Relaxed structures: Ga4Al3As6Sb

In Ga4Al3As6Sb, every Sb atom was replaced by P or Bi. Each began in the structure of Ga4Al3As6Sb, and the atoms and the lattice relaxed within its symmetry.

Ga4Al3As6Sb (I-4m2), relaxed in PBE+D3 (CP2K):
{"group": "I-4m2", "cell": {"a": 4.096, "c": 40.525}, "sites": [["Al", "2b", 0, 0, 0.5], ["Al", "4e", 0, 0, 0.2096], ["As", "4f", 0, 0.5, 0.0345], ["As", "4f", 0, 0.5, 0.1749], ["As", "4f", 0, 0.5, 0.6047], ["Ga", "4e", 0, 0, 0.0696], ["Ga", "4e", 0, 0, 0.3602], ["Sb", "2d", 0, 0.5, 0.75]]}
